Trigonal Ba3NiIrO6 from first principles

The starting structure is that of Sr3MgIrO6 (R-3c), with Mg replaced by Ni, and Sr replaced by Ba.

Method
VASP relaxed the atoms and the lattice in PBE+U, with PBE PAW potentials (O, Ni_pv, Ba_sv_GW, Ir), a 520 eV cutoff, Gaussian smearing of 0.05 eV, U = 6.2 eV on Ni d and 3×3×3 k-points along the computed cell's own vectors. r2SCAN was run once at that geometry, with no U, from the same starting spins. The spins are collinear and spin–orbit coupling is left out, so no moment has an orbital part. An atom's moment is the part within a sphere round it, so the atoms' moments needn't add up to the cell's. In a test, such moments on V to Ni lay typically 0.2 to 0.4 μB from measured ordered moments. In a test, a search of spin orders like the one below ended with antiparallel spins for three in four known antiferromagnets, and with parallel ones for seven in eight ferromagnets.

Computing times, on virtual CPUs of a shared Intel Xeon server
Method | k-points | Work | Runs | Total CPU time
PBE+U (VASP) | 3×3×3 | 1 cell of 22 atoms, relaxed | 7 | 3.4 h
r2SCAN (VASP) | 3×3×3 | 1 cell of 22 atoms, fixed geometry | 1 | 47 min
A total includes any relaxation, mostly from another method's geometry, and further runs for band edges, spin states, other properties or references, whose cells and meshes can differ.

In a metal, r2SCAN tends to overstate moments. The PBE+U formation energy is against the pure elements, each relaxed by the same method but with no U on Ni. It includes the fitted corrections of Wang et al. (2021) that the Materials Project uses: −0.687 eV for each O and −2.541 eV for each Ni. In a test on known compounds, such values lay typically 0.05 eV per atom from measured enthalpies, and over 0.18 in one case of ten. It doesn't show whether the crystal is stable against other compounds.

Results
Property | Method and value
Net spin moment of the 22-atom cell | PBE+U gives 2.00 μB, r2SCAN gives 2.00 μB
Formation energy | PBE+U gives −2.242 eV/atom
Volume | PBE+U gives 15.59 Å³ per atom

In PBE+U the state given has antiparallel spins that don't cancel, and no gap or one of under 0.1 eV. Its spins started with sizes of 3 μB on Ni and 1 μB on Ir. The crystal was first relaxed from a start with parallel spins, and two other patterns of signs were then tried at that geometry. The lower lay 33 meV per atom of Ir or Ni below the first state, so it was relaxed in its turn and is the one given. The first had parallel spins, with a net moment of 5.15 μB for this cell. An order that wasn't tried may lie lower. The relaxation kept the symmetry of the atoms and their starting spins. Any distortions of under 0.02 Å were then averaged out.

Structure
The crystal is trigonal, R-3c (No. 167, hexagonal axes), with a = 10.150 Å, c = 11.531 Å. These and the sites are of the conventional cell, and the computed one has 22 atoms.

Element | Site | Position | Spin moment in PBE+U (μB) | Spin moment in r2SCAN (μB)
O | 36f | 0.1637, 0.0212, 0.1149 | −0.02 | 0.00
Ni | 6a | 0, 0, 1/4 | 1.76 | 1.58
Ba | 18e | 0, 0.3619, 1/4 | 0.00 | 0.00
Ir | 6b | 0, 0, 0 | −0.58 | −0.55